Relaxed structures: Ir3Pd5

The crystal structure of Ir3Pd5 was changed from P4/mmm to C2/c or Cmmm. The composition was held, and the atoms and the lattice relaxed within each structure's symmetry.

Ir3Pd5 (P4/mmm), relaxed in vdW-DF2 (VASP):
{"group": "P4/mmm", "cell": {"a": 2.847, "c": 16.244}, "sites": [["Ir", "1b", 0, 0, 0.5], ["Ir", "2h", 0.5, 0.5, 0.1236], ["Pd", "1a", 0, 0, 0], ["Pd", "2g", 0, 0, 0.2467], ["Pd", "2h", 0.5, 0.5, 0.3773]]}

Ir3Pd5 (C2/c), relaxed in PBEsol (VASP):
{"group": "C2/c", "cell": {"a": 10.48, "b": 9.414, "c": 5.261, "beta": 117.71}, "sites": [["Ir", "4e", 0, 0.4548, 0.25], ["Ir", "8f", 0.1243, 0.2118, 0.4866], ["Pd", "4e", 0, 0.0407, 0.75], ["Pd", "8f", 0.1235, 0.291, 0.9977], ["Pd", "8f", 0.2482, 0.459, 0.7445]]}

Ir3Pd5 (C2/c), relaxed in vdW-DF2 (VASP):
{"group": "C2/c", "cell": {"a": 10.964, "b": 9.85, "c": 5.547, "beta": 117.96}, "sites": [["Ir", "4e", 0, 0.4538, 0.25], ["Ir", "8f", 0.1245, 0.2145, 0.4815], ["Pd", "4e", 0, 0.039, 0.75], ["Pd", "8f", 0.1232, 0.2901, 0.9954], ["Pd", "8f", 0.2478, 0.4607, 0.745]]}

Ir3Pd5 (Cmmm), relaxed in PBEsol (VASP):
{"group": "Cmmm", "cell": {"a": 7.717, "b": 7.727, "c": 3.837}, "sites": [["Ir", "2b", 0, 0.5, 0], ["Ir", "4j", 0, 0.2607, 0.5], ["Pd", "2a", 0, 0, 0], ["Pd", "4e", 0.25, 0.25, 0], ["Pd", "4h", 0.2461, 0, 0.5]]}

Ir3Pd5 (Cmmm), relaxed in vdW-DF2 (VASP):
{"group": "Cmmm", "cell": {"a": 8.094, "b": 8.124, "c": 4.005}, "sites": [["Ir", "2b", 0, 0.5, 0], ["Ir", "4h", 0.2341, 0.5, 0.5], ["Pd", "2a", 0, 0, 0], ["Pd", "4e", 0.25, 0.25, 0], ["Pd", "4j", 0, 0.2432, 0.5]]}
